Relaxed structures: Ta3Nb

In Ta3Nb, every Ta atom was replaced by V, Mo, Hf or W. Each began in the structure of Ta3Nb, and the atoms and the lattice relaxed within its symmetry.

V3Nb (Cmcm), relaxed in PBEsol (VASP):
{"group": "Cmcm", "cell": {"a": 6.106, "b": 8.615, "c": 4.304}, "sites": [["Nb", "4c", 0, 0.3711, 0.25], ["V", "4c", 0, 0.1191, 0.75], ["V", "8g", 0.2427, 0.122, 0.25]]}

Mo3Nb (Cmcm), relaxed in PBEsol (VASP):
{"group": "Cmcm", "cell": {"a": 6.329, "b": 8.933, "c": 4.473}, "sites": [["Mo", "4c", 0, 0.1248, 0.75], ["Mo", "8g", 0.2479, 0.125, 0.25], ["Nb", "4c", 0, 0.3748, 0.25]]}

Hf3Nb (Cmcm), relaxed in PBEsol (VASP):
{"group": "Cmcm", "cell": {"a": 7.784, "b": 9.119, "c": 4.618}, "sites": [["Hf", "4c", 0, 0.1139, 0.75], ["Hf", "8g", 0.2162, 0.3859, 0.75], ["Nb", "4c", 0, 0.3296, 0.25]]}

W3Nb (Cmcm), relaxed in PBEsol (VASP):
{"group": "Cmcm", "cell": {"a": 6.365, "b": 8.997, "c": 4.493}, "sites": [["Nb", "4c", 0, 0.3746, 0.25], ["W", "4c", 0, 0.1246, 0.75], ["W", "8g", 0.2483, 0.1251, 0.25]]}

W3Nb (Cmcm), held on the lattice of Ta3Nb, relaxed in r2SCAN (VASP):
{"group": "Cmcm", "cell": {"a": 6.629, "b": 9.337, "c": 4.675}, "sites": [["Nb", "4c", 0, 0.3747, 0.25], ["W", "4c", 0, 0.1247, 0.75], ["W", "8g", 0.2464, 0.125, 0.25]]}

W3Nb (Cmcm), held on the lattice of Ta3Nb, relaxed in PBEsol (VASP):
{"group": "Cmcm", "cell": {"a": 6.577, "b": 9.271, "c": 4.634}, "sites": [["Nb", "4c", 0, 0.3746, 0.25], ["W", "4c", 0, 0.1247, 0.75], ["W", "8g", 0.2469, 0.1251, 0.25]]}
